Monoclinic Mg2SnSiO6 from first principles

This crystal was built from Mg2GeSiO6 (Cc; itself made from MgGeO3 by substitution) by replacing Ge by Sn.

VASP relaxed the cell in PBEsol, with PBE PAW potentials (O, Mg, Si, Sn_d), a 520 eV cutoff, Gaussian smearing of 0.02 eV. That geometry also served for the hybrid HSE06@PBE (GPAW). A copy was also relaxed with the machine-learned potential MACE-MPA-0.

Computing times, on virtual CPUs of a shared server
Method | k-points | One run
PBEsol (VASP) | 4×4×5 | not given
r2SCAN (VASP) | 4×4×5 | not given
HSE06@PBE (GPAW) | 2×2×3 | 4 min on 4 CPUs
MACE-MPA-0 | n/a | under 1 s on 1 CPU
One run is the wall time to compute the 20-atom cell from scratch, at fixed geometry with those k-points, plus any analysis of its bands, orbitals and charges, which differs between methods.

{"space_group": "Cc (No. 9)", "abc_angstrom": [9.864, 9.22, 5.236], "angles": [90, 104.94, 90], "sites": [["O", "4a", 0.1269, 0.4197, 0.1384], ["O", "4a", 0.3477, 0.0414, 0.9499], ["O", "4a", 0.1176, 0.2342, 0.5984], ["O", "4a", 0.3826, 0.2351, 0.3393], ["O", "4a", 0.3958, 0.5846, 0.3471], ["O", "4a", 0.1256, 0.0947, 0.1237], ["Mg", "4a", 0.0058, 0.0885, 0.7371], ["Mg", "4a", 0.0044, 0.2539, 0.2258], ["Si", "4a", 0.2979, 0.0885, 0.2217], ["Sn", "4a", 0.1956, 0.6074, 0.3185]]}

Property | Method and value
Band gap (eV) | PBEsol gives 2.16, HSE06@PBE gives 3.97
Formation energy (eV/atom) | PBEsol gives −2.443, MACE-MPA-0 gives −2.500
Volume per atom (Å³) | PBEsol gives 11.50, MACE-MPA-0 gives 12.00
Bulk modulus (GPa) | MACE-MPA-0 gives 83

In PBEsol the gap is nearly direct; the valence edge is mainly O p; the conduction edge is mainly O p, Sn s and O s. The force field rigid-ion Morse has no result, as it relaxes the crystal to another structure.

At 0 K, MACE-MPA-0 finds no imaginary vibration in a supercell of 40 atoms.